Relaxed structures: Cd2Zn2S3Te

In Cd2Zn2S3Te, a fraction x of the Zn atoms was replaced by Mg. Every composition used one cell of 8 atoms with 2 of these sites, and the atoms and the lattice relaxed.

Cd2Zn2S3Te (Pm), relaxed in PBEsol (our DFT code):
{"group": "Pm", "cell": {"a": 6.68, "b": 4.079, "c": 7.03, "beta": 90.58}, "sites": [["Cd", "1a", 0.991, 0, 0.1587], ["Cd", "1b", 0.4871, 0.5, 0.3213], ["S", "1a", 0.1369, 0, 0.8214], ["S", "1a", 0.6122, 0, 0.1534], ["S", "1b", 0.111, 0.5, 0.3434], ["Te", "1b", 0.6427, 0.5, 0.6841], ["Zn", "1a", 0.4837, 0, 0.8494], ["Zn", "1b", 0.0355, 0.5, 0.6684]]}

Cd2Zn2S3Te (Pm), relaxed in PBE (CP2K):
{"group": "Pm", "cell": {"a": 6.808, "b": 4.161, "c": 7.167, "beta": 90.59}, "sites": [["Cd", "1a", 0.991, 0, 0.1591], ["Cd", "1b", 0.4874, 0.5, 0.3211], ["S", "1a", 0.1372, 0, 0.8215], ["S", "1a", 0.6119, 0, 0.1533], ["S", "1b", 0.1112, 0.5, 0.3433], ["Te", "1b", 0.6422, 0.5, 0.6841], ["Zn", "1a", 0.4838, 0, 0.8499], ["Zn", "1b", 0.0354, 0.5, 0.6678]]}

Cd2MgZnS3Te (Pm), relaxed in PBE (CP2K):
{"group": "Pm", "cell": {"a": 6.845, "b": 4.225, "c": 7.25, "beta": 90.5}, "sites": [["Cd", "1a", 0.9917, 0, 0.1637], ["Cd", "1b", 0.4867, 0.5, 0.3113], ["Mg", "1b", 0.0414, 0.5, 0.6765], ["S", "1a", 0.1399, 0, 0.8342], ["S", "1a", 0.6134, 0, 0.15], ["S", "1b", 0.1114, 0.5, 0.3373], ["Te", "1b", 0.6298, 0.5, 0.678], ["Zn", "1a", 0.4858, 0, 0.8489]]}

Cd2Mg2S3Te (Pm), relaxed in r2SCAN (our DFT code):
{"group": "Pm", "cell": {"a": 6.866, "b": 4.232, "c": 7.269, "beta": 90.25}, "sites": [["Cd", "1a", 0.9903, 0, 0.163], ["Cd", "1b", 0.4883, 0.5, 0.3175], ["Mg", "1a", 0.4816, 0, 0.8567], ["Mg", "1b", 0.0431, 0.5, 0.6653], ["S", "1a", 0.1277, 0, 0.8307], ["S", "1a", 0.6168, 0, 0.1635], ["S", "1b", 0.1152, 0.5, 0.3301], ["Te", "1b", 0.637, 0.5, 0.6731]]}
